Relaxed structures: Y2Sc2Al3N7

Biaxial strain was applied to Y2Sc2Al3N7 in the (0001) plane. Positive strain is tensile. Indices refer to the conventional cell of the ordered crystal (R-3m). The atoms and the rest of the lattice relaxed, so that the only stress is the imposed one.

Y2Sc2Al3N7 (R-3m), +1.2% biaxial strain in the (0001) plane, relaxed in PBE (VASP):
{"group": "R-3m", "cell": {"a": 3.201, "c": 53.627}, "sites": [["Al", "3b", 0, 0, 0.5], ["Al", "6c", 0, 0, 0.355], ["N", "3a", 0, 0, 0], ["N", "6c", 0, 0, 0.1456], ["N", "6c", 0, 0, 0.2909], ["N", "6c", 0, 0, 0.4304], ["Sc", "6c", 0, 0, 0.2119], ["Y", "6c", 0, 0, 0.0696]]}

Y2Sc2Al3N7 (R-3m), +2.4% biaxial strain in the (0001) plane, relaxed in PBE (VASP):
{"group": "R-3m", "cell": {"a": 3.239, "c": 53.373}, "sites": [["Al", "3b", 0, 0, 0.5], ["Al", "6c", 0, 0, 0.355], ["N", "3a", 0, 0, 0], ["N", "6c", 0, 0, 0.1456], ["N", "6c", 0, 0, 0.2908], ["N", "6c", 0, 0, 0.4304], ["Sc", "6c", 0, 0, 0.2119], ["Y", "6c", 0, 0, 0.0696]]}

Y2Sc2Al3N7 (R-3m), +3.6% biaxial strain in the (0001) plane, relaxed in PBE (VASP):
{"group": "R-3m", "cell": {"a": 3.277, "c": 53.116}, "sites": [["Al", "3b", 0, 0, 0.5], ["Al", "6c", 0, 0, 0.355], ["N", "3a", 0, 0, 0], ["N", "6c", 0, 0, 0.1455], ["N", "6c", 0, 0, 0.2907], ["N", "6c", 0, 0, 0.4303], ["Sc", "6c", 0, 0, 0.2119], ["Y", "6c", 0, 0, 0.0697]]}

Y2Sc2Al3N7 (R-3m), +3.6% biaxial strain in the (0001) plane, other dimensions held, relaxed in PBE (VASP):
{"group": "R-3m", "cell": {"a": 3.277, "c": 53.878}, "sites": [["Al", "3b", 0, 0, 0.5], ["Al", "6c", 0, 0, 0.3551], ["N", "3a", 0, 0, 0], ["N", "6c", 0, 0, 0.1455], ["N", "6c", 0, 0, 0.2906], ["N", "6c", 0, 0, 0.4303], ["Sc", "6c", 0, 0, 0.2119], ["Y", "6c", 0, 0, 0.0697]]}
